Crystal record: NbTi3C2Si2 (Pmm2)

The starting structure is that of TiSi (Pmm2), with 1/4 of the Ti replaced by Nb and 1/2 of the Si replaced by C in one ordered arrangement.

Method
The geometry is from PBEsol (VASP, 520 eV cutoff) under symmetry constraints. Single-point runs followed with r2SCAN+rVV10 (VASP). Values from the machine-learned potential PET-OMAD-S follow a separate relaxation.

Computing times, on virtual CPUs of a shared server
Method | k-points | One run
PBEsol (VASP) | 13×7×6 | 4.8 min on 1 CPU
r2SCAN+rVV10 (VASP) | 13×7×6 | 3.2 min on 4 CPUs
PET-OMAD-S | n/a | under 1 s on 1 CPU
One run is the wall time to compute the 8-atom cell from scratch, at fixed geometry with those k-points, plus any analysis of its bands, orbitals and charges, which differs between methods.

The density of states is a broadened average over interpolated bands, and can be 20% or more from the value at the Fermi level itself. The formation energy's elemental references include diamond-cubic C.

Properties
Method | Formation energy (eV/atom) | Volume per atom (Å³) | Density of states at E_F (states/eV per atom)
PBEsol | −0.323 | 13.49 | 0.66
PET-OMAD-S | −0.339 | 13.47 | n/a
r2SCAN+rVV10 | n/a | n/a | 0.59

It has no band gap in PBEsol, and the states at the Fermi level are mainly Ti d.

Stability
At 0 K, PET-OMAD-S finds it unstable against strain.

Structure
Orthorhombic, Pmm2 (No. 25), with a = 2.956 Å, b = 5.645 Å, c = 6.467 Å
C 2h (1/2, 0.249, 0.863)
Si 2g (0, 0.267, 0.334)
Ti 1b (0, 1/2, 0.982), 1d (1/2, 1/2, 0.621), 1a (0, 0, 0.990)
Nb 1c (1/2, 0, 0.607)